Computed properties of TiPtSe2Te2 (P2/m)

TiPtSe2Te2 was derived from HfPtSe2Te2 (P2/m; itself made from PtSe2 by substitution) by replacing Hf by Ti.

Method
The geometry is from PBE+D3(BJ) (VASP, 450 eV cutoff) under symmetry constraints.

Computing times, on virtual CPUs of a shared server
Method | k-points | One run
PBE+D3(BJ) (VASP) | 7×11×7 | 88 s on 6 CPUs
One run is the wall time to compute the 6-atom cell from scratch, at fixed geometry with those k-points, plus any analysis of its bands, orbitals and charges, which differs between methods.

A machine-learned potential finds that this structure, once disturbed, distorts and gains at least 36 meV per atom. The density of states is a broadened average over interpolated bands, and can be 20% or more from the value at the Fermi level itself.

Structure
The crystal is monoclinic, P2/m (No. 10), with a = 5.896 Å, b = 3.718 Å, c = 6.277 Å, β = 91.1°. Its sites are Se 2m (0.236, 0, 0.664); Te 2n (0.299, 1/2, 0.171); Ti 1a (0, 0, 0); Pt 1f (0, 1/2, 1/2).

Properties
Property | PBE+D3(BJ)
Formation energy (eV/atom) | −0.524
Volume per atom (Å³) | 22.93
Density of states at E_F (states/eV per atom) | 0.47

It has no band gap in PBE+D3(BJ). Local-orbital optB88-vdW in the program CP2K disagrees on the volume per atom, giving 25.41 Å³.